Relaxed structures: K3SiF7

In K3SiF7, every F atom was replaced by H, Cl or Br. Each began in the structure of K3SiF7, and the atoms and the lattice relaxed within its symmetry.

K3SiH7 (P4/mbm), relaxed in PBEsol (GPAW):
{"group": "P4/mbm", "cell": {"a": 7.372, "c": 5.451}, "sites": [["H", "2b", 0, 0, 0.5], ["H", "4g", 0.1552, 0.3448, 0], ["H", "8k", 0.1092, 0.6092, 0.2123], ["K", "2a", 0, 0, 0], ["K", "4h", 0.1775, 0.3225, 0.5], ["Si", "2d", 0, 0.5, 0]]}

K3SiCl7 (P4/mbm), unstable to distortion according to a learned potential, relaxed in PBEsol (GPAW):
{"group": "P4/mbm", "cell": {"a": 9.389, "c": 6.584}, "sites": [["Cl", "2b", 0, 0, 0.5], ["Cl", "4g", 0.1657, 0.3343, 0], ["Cl", "8k", 0.117, 0.617, 0.241], ["K", "2a", 0, 0, 0], ["K", "4h", 0.175, 0.325, 0.5], ["Si", "2d", 0, 0.5, 0]]}

K3SiBr7 (P4/mbm), unstable to distortion according to a learned potential, relaxed in PBEsol (GPAW):
{"group": "P4/mbm", "cell": {"a": 10.004, "c": 7.004}, "sites": [["Br", "2b", 0, 0, 0.5], ["Br", "4g", 0.1681, 0.3319, 0], ["Br", "8k", 0.1191, 0.6191, 0.2466], ["K", "2a", 0, 0, 0], ["K", "4h", 0.1696, 0.3304, 0.5], ["Si", "2d", 0, 0.5, 0]]}
